Relaxed structures: Ga3NAs2

In Ga3NAs2, every Ga atom was replaced by Al or In. Each began in the structure of Ga3NAs2, and the atoms and the lattice relaxed within its symmetry.

Ga3NAs2 (I-4m2), relaxed in PBEsol (VASP):
{"group": "I-4m2", "cell": {"a": 3.751, "c": 15.639}, "sites": [["As", "4f", 0, 0.5, 0.5945], ["Ga", "2b", 0, 0, 0.5], ["Ga", "4e", 0, 0, 0.1898], ["N", "2c", 0, 0.5, 0.25]]}

Al3NAs2 (I-4m2), held on the lattice of Ga3NAs2, relaxed in PBEsol (VASP):
{"group": "I-4m2", "cell": {"a": 3.751, "c": 15.639}, "sites": [["Al", "2b", 0, 0, 0.5], ["Al", "4e", 0, 0, 0.1959], ["As", "4f", 0, 0.5, 0.5976], ["N", "2c", 0, 0.5, 0.25]]}

Al3NAs2 (I-4m2), held on the lattice of Ga3NAs2, relaxed in PBE (Quantum ESPRESSO):
{"group": "I-4m2", "cell": {"a": 3.803, "c": 15.898}, "sites": [["Al", "2b", 0, 0, 0.5], ["Al", "4e", 0, 0, 0.1945], ["As", "4f", 0, 0.5, 0.597], ["N", "2c", 0, 0.5, 0.25]]}
